Relaxed structures: VPt4Se8Te2

In VPt4Se8Te2, every V atom was replaced by Zr, Nb or Ta. Each began in the structure of VPt4Se8Te2, and the atoms and the lattice relaxed within its symmetry.

VPt4Se8Te2 (P3m1), spin-polarized, relaxed in optPBE-vdW (VASP):
{"group": "P3m1", "cell": {"a": 3.804, "c": 27.942}, "sites": [["Pt", "1a", 0, 0, 0.2027], ["Pt", "1a", 0, 0, 0.3945], ["Pt", "1a", 0, 0, 0.6062], ["Pt", "1a", 0, 0, 0.7958], ["Se", "1b", "1/3", "2/3", 0.0539], ["Se", "1b", "1/3", "2/3", 0.2495], ["Se", "1b", "1/3", "2/3", 0.4415], ["Se", "1b", "1/3", "2/3", 0.6548], ["Se", "1b", "1/3", "2/3", 0.8428], ["Se", "1c", "2/3", "1/3", 0.1557], ["Se", "1c", "2/3", "1/3", 0.3475], ["Se", "1c", "2/3", "1/3", 0.7488], ["Te", "1c", "2/3", "1/3", 0.5525], ["Te", "1c", "2/3", "1/3", 0.9461], ["V", "1a", 0, 0, 0.0078]]}

VPt4Se8Te2 (P3m1), spin-polarized, relaxed in r2SCAN+D3(BJ) (our DFT code):
{"group": "P3m1", "cell": {"a": 3.749, "c": 26.967}, "sites": [["Pt", "1a", 0, 0, 0.2035], ["Pt", "1a", 0, 0, 0.3944], ["Pt", "1a", 0, 0, 0.6057], ["Pt", "1a", 0, 0, 0.7955], ["Se", "1b", "1/3", "2/3", 0.0553], ["Se", "1b", "1/3", "2/3", 0.2508], ["Se", "1b", "1/3", "2/3", 0.4421], ["Se", "1b", "1/3", "2/3", 0.6551], ["Se", "1b", "1/3", "2/3", 0.8433], ["Se", "1c", "2/3", "1/3", 0.1556], ["Se", "1c", "2/3", "1/3", 0.3467], ["Se", "1c", "2/3", "1/3", 0.748], ["Te", "1c", "2/3", "1/3", 0.5511], ["Te", "1c", "2/3", "1/3", 0.9448], ["V", "1a", 0, 0, 0.0082]]}

ZrPt4Se8Te2 (P3m1), relaxed in optPBE-vdW (VASP):
{"group": "P3m1", "cell": {"a": 3.843, "c": 28.269}, "sites": [["Pt", "1a", 0, 0, 0.2137], ["Pt", "1a", 0, 0, 0.3994], ["Pt", "1a", 0, 0, 0.6011], ["Pt", "1a", 0, 0, 0.7843], ["Se", "1b", "1/3", "2/3", 0.0619], ["Se", "1b", "1/3", "2/3", 0.2592], ["Se", "1b", "1/3", "2/3", 0.4451], ["Se", "1b", "1/3", "2/3", 0.6484], ["Se", "1b", "1/3", "2/3", 0.8302], ["Se", "1c", "2/3", "1/3", 0.1679], ["Se", "1c", "2/3", "1/3", 0.3535], ["Se", "1c", "2/3", "1/3", 0.7388], ["Te", "1c", "2/3", "1/3", 0.5489], ["Te", "1c", "2/3", "1/3", 0.9399], ["Zr", "1a", 0, 0, 0.0075]]}

ZrPt4Se8Te2 (P3m1), relaxed in r2SCAN+D3(BJ) (our DFT code):
{"group": "P3m1", "cell": {"a": 3.784, "c": 27.443}, "sites": [["Pt", "1a", 0, 0, 0.2142], ["Pt", "1a", 0, 0, 0.3993], ["Pt", "1a", 0, 0, 0.6009], ["Pt", "1a", 0, 0, 0.7841], ["Se", "1b", "1/3", "2/3", 0.0635], ["Se", "1b", "1/3", "2/3", 0.2601], ["Se", "1b", "1/3", "2/3", 0.4455], ["Se", "1b", "1/3", "2/3", 0.6488], ["Se", "1b", "1/3", "2/3", 0.8304], ["Se", "1c", "2/3", "1/3", 0.1678], ["Se", "1c", "2/3", "1/3", 0.353], ["Se", "1c", "2/3", "1/3", 0.7381], ["Te", "1c", "2/3", "1/3", 0.5481], ["Te", "1c", "2/3", "1/3", 0.9386], ["Zr", "1a", 0, 0, 0.0076]]}

NbPt4Se8Te2 (P3m1), relaxed in optPBE-vdW (VASP):
{"group": "P3m1", "cell": {"a": 3.79, "c": 28.764}, "sites": [["Nb", "1a", 0, 0, 0.0081], ["Pt", "1a", 0, 0, 0.2084], ["Pt", "1a", 0, 0, 0.3962], ["Pt", "1a", 0, 0, 0.6046], ["Pt", "1a", 0, 0, 0.7882], ["Se", "1b", "1/3", "2/3", 0.0609], ["Se", "1b", "1/3", "2/3", 0.2541], ["Se", "1b", "1/3", "2/3", 0.4422], ["Se", "1b", "1/3", "2/3", 0.6519], ["Se", "1b", "1/3", "2/3", 0.8343], ["Se", "1c", "2/3", "1/3", 0.1625], ["Se", "1c", "2/3", "1/3", 0.3503], ["Se", "1c", "2/3", "1/3", 0.7424], ["Te", "1c", "2/3", "1/3", 0.5518], ["Te", "1c", "2/3", "1/3", 0.944]]}

TaPt4Se8Te2 (P3m1), relaxed in optPBE-vdW (VASP):
{"group": "P3m1", "cell": {"a": 3.791, "c": 28.865}, "sites": [["Pt", "1a", 0, 0, 0.2094], ["Pt", "1a", 0, 0, 0.3969], ["Pt", "1a", 0, 0, 0.6041], ["Pt", "1a", 0, 0, 0.7874], ["Se", "1b", "1/3", "2/3", 0.06], ["Se", "1b", "1/3", "2/3", 0.2549], ["Se", "1b", "1/3", "2/3", 0.4427], ["Se", "1b", "1/3", "2/3", 0.6513], ["Se", "1b", "1/3", "2/3", 0.8333], ["Se", "1c", "2/3", "1/3", 0.1636], ["Se", "1c", "2/3", "1/3", 0.3511], ["Se", "1c", "2/3", "1/3", 0.7418], ["Ta", "1a", 0, 0, 0.0076], ["Te", "1c", "2/3", "1/3", 0.5516], ["Te", "1c", "2/3", "1/3", 0.9443]]}

TaPt4Se8Te2 (P3m1), relaxed in r2SCAN+D3(BJ) (our DFT code):
{"group": "P3m1", "cell": {"a": 3.732, "c": 27.994}, "sites": [["Pt", "1a", 0, 0, 0.2097], ["Pt", "1a", 0, 0, 0.3967], ["Pt", "1a", 0, 0, 0.6038], ["Pt", "1a", 0, 0, 0.7874], ["Se", "1b", "1/3", "2/3", 0.0613], ["Se", "1b", "1/3", "2/3", 0.2558], ["Se", "1b", "1/3", "2/3", 0.4431], ["Se", "1b", "1/3", "2/3", 0.6515], ["Se", "1b", "1/3", "2/3", 0.8339], ["Se", "1c", "2/3", "1/3", 0.1633], ["Se", "1c", "2/3", "1/3", 0.3504], ["Se", "1c", "2/3", "1/3", 0.7413], ["Ta", "1a", 0, 0, 0.0078], ["Te", "1c", "2/3", "1/3", 0.5506], ["Te", "1c", "2/3", "1/3", 0.9434]]}

ZrPt4Se8Te2 (P3m1), held on the lattice of VPt4Se8Te2, relaxed in rVV10 (our DFT code):
{"group": "P3m1", "cell": {"a": 3.837, "c": 26.867}, "sites": [["Pt", "1a", 0, 0, 0.2132], ["Pt", "1a", 0, 0, 0.3993], ["Pt", "1a", 0, 0, 0.5999], ["Pt", "1a", 0, 0, 0.7862], ["Se", "1b", "1/3", "2/3", 0.0655], ["Se", "1b", "1/3", "2/3", 0.2614], ["Se", "1b", "1/3", "2/3", 0.4478], ["Se", "1b", "1/3", "2/3", 0.6501], ["Se", "1b", "1/3", "2/3", 0.8347], ["Se", "1c", "2/3", "1/3", 0.1646], ["Se", "1c", "2/3", "1/3", 0.3505], ["Se", "1c", "2/3", "1/3", 0.7379], ["Te", "1c", "2/3", "1/3", 0.5445], ["Te", "1c", "2/3", "1/3", 0.9366], ["Zr", "1a", 0, 0, 0.0077]]}

ZrPt4Se8Te2 (P3m1), held on the lattice of VPt4Se8Te2, relaxed in optPBE-vdW (VASP):
{"group": "P3m1", "cell": {"a": 3.804, "c": 27.95}, "sites": [["Pt", "1a", 0, 0, 0.2128], ["Pt", "1a", 0, 0, 0.3991], ["Pt", "1a", 0, 0, 0.6013], ["Pt", "1a", 0, 0, 0.7855], ["Se", "1b", "1/3", "2/3", 0.0631], ["Se", "1b", "1/3", "2/3", 0.2593], ["Se", "1b", "1/3", "2/3", 0.4459], ["Se", "1b", "1/3", "2/3", 0.6497], ["Se", "1b", "1/3", "2/3", 0.8325], ["Se", "1c", "2/3", "1/3", 0.1658], ["Se", "1c", "2/3", "1/3", 0.3521], ["Se", "1c", "2/3", "1/3", 0.7389], ["Te", "1c", "2/3", "1/3", 0.5478], ["Te", "1c", "2/3", "1/3", 0.9387], ["Zr", "1a", 0, 0, 0.0074]]}

ZrPt4Se8Te2 (P3m1), held on the lattice of VPt4Se8Te2, relaxed in r2SCAN+D3(BJ) (our DFT code):
{"group": "P3m1", "cell": {"a": 3.749, "c": 26.968}, "sites": [["Pt", "1a", 0, 0, 0.2136], ["Pt", "1a", 0, 0, 0.3991], ["Pt", "1a", 0, 0, 0.601], ["Pt", "1a", 0, 0, 0.7851], ["Se", "1b", "1/3", "2/3", 0.0648], ["Se", "1b", "1/3", "2/3", 0.2607], ["Se", "1b", "1/3", "2/3", 0.4465], ["Se", "1b", "1/3", "2/3", 0.65], ["Se", "1b", "1/3", "2/3", 0.8327], ["Se", "1c", "2/3", "1/3", 0.1659], ["Se", "1c", "2/3", "1/3", 0.3515], ["Se", "1c", "2/3", "1/3", 0.7379], ["Te", "1c", "2/3", "1/3", 0.5467], ["Te", "1c", "2/3", "1/3", 0.9371], ["Zr", "1a", 0, 0, 0.0075]]}
